Relaxed structures: ZrPdIn2

In ZrPdIn2, every Zr atom was replaced by Sc or Hf. Each began in the structure of ZrPdIn2, and the atoms and the lattice relaxed within its symmetry.

ZrPdIn2 (P4/mmm), relaxed in PBEsol+SOC (VASP):
{"group": "P4/mmm", "cell": {"a": 3.201, "c": 7.483}, "sites": [["In", "2h", 0.5, 0.5, 0.2792], ["Pd", "1b", 0, 0, 0.5], ["Zr", "1a", 0, 0, 0]]}

ZrPdIn2 (P4/mmm), relaxed in vdW-DF3-opt1 (Quantum ESPRESSO):
{"group": "P4/mmm", "cell": {"a": 3.217, "c": 7.465}, "sites": [["In", "2h", 0.5, 0.5, 0.2787], ["Pd", "1b", 0, 0, 0.5], ["Zr", "1a", 0, 0, 0]]}

ZrPdIn2 (P4/mmm), relaxed in r2SCAN+SOC (VASP):
{"group": "P4/mmm", "cell": {"a": 3.223, "c": 7.581}, "sites": [["In", "2h", 0.5, 0.5, 0.2801], ["Pd", "1b", 0, 0, 0.5], ["Zr", "1a", 0, 0, 0]]}

ZrPdIn2 (P4/mmm), relaxed in rev-vdW-DF2 (CP2K):
{"group": "P4/mmm", "cell": {"a": 3.239, "c": 7.577}, "sites": [["In", "2h", 0.5, 0.5, 0.2779], ["Pd", "1b", 0, 0, 0.5], ["Zr", "1a", 0, 0, 0]]}

ScPdIn2 (P4/mmm), relaxed in PBEsol (our DFT code):
{"group": "P4/mmm", "cell": {"a": 3.252, "c": 7.316}, "sites": [["In", "2h", 0.5, 0.5, 0.2789], ["Pd", "1b", 0, 0, 0.5], ["Sc", "1a", 0, 0, 0]]}

ScPdIn2 (P4/mmm), relaxed in vdW-DF3-opt1 (Quantum ESPRESSO):
{"group": "P4/mmm", "cell": {"a": 3.264, "c": 7.301}, "sites": [["In", "2h", 0.5, 0.5, 0.2777], ["Pd", "1b", 0, 0, 0.5], ["Sc", "1a", 0, 0, 0]]}

ScPdIn2 (P4/mmm), relaxed in r2SCAN+SOC (VASP):
{"group": "P4/mmm", "cell": {"a": 3.281, "c": 7.396}, "sites": [["In", "2h", 0.5, 0.5, 0.2801], ["Pd", "1b", 0, 0, 0.5], ["Sc", "1a", 0, 0, 0]]}

HfPdIn2 (P4/mmm), relaxed in PBEsol+SOC (VASP):
{"group": "P4/mmm", "cell": {"a": 3.158, "c": 7.593}, "sites": [["Hf", "1a", 0, 0, 0], ["In", "2h", 0.5, 0.5, 0.2766], ["Pd", "1b", 0, 0, 0.5]]}

HfPdIn2 (P4/mmm), relaxed in vdW-DF3-opt1 (Quantum ESPRESSO):
{"group": "P4/mmm", "cell": {"a": 3.169, "c": 7.593}, "sites": [["Hf", "1a", 0, 0, 0], ["In", "2h", 0.5, 0.5, 0.2761], ["Pd", "1b", 0, 0, 0.5]]}

HfPdIn2 (P4/mmm), relaxed in r2SCAN+SOC (VASP):
{"group": "P4/mmm", "cell": {"a": 3.177, "c": 7.677}, "sites": [["Hf", "1a", 0, 0, 0], ["In", "2h", 0.5, 0.5, 0.2767], ["Pd", "1b", 0, 0, 0.5]]}

HfPdIn2 (P4/mmm), relaxed in rev-vdW-DF2 (CP2K):
{"group": "P4/mmm", "cell": {"a": 3.2, "c": 7.694}, "sites": [["Hf", "1a", 0, 0, 0], ["In", "2h", 0.5, 0.5, 0.2762], ["Pd", "1b", 0, 0, 0.5]]}
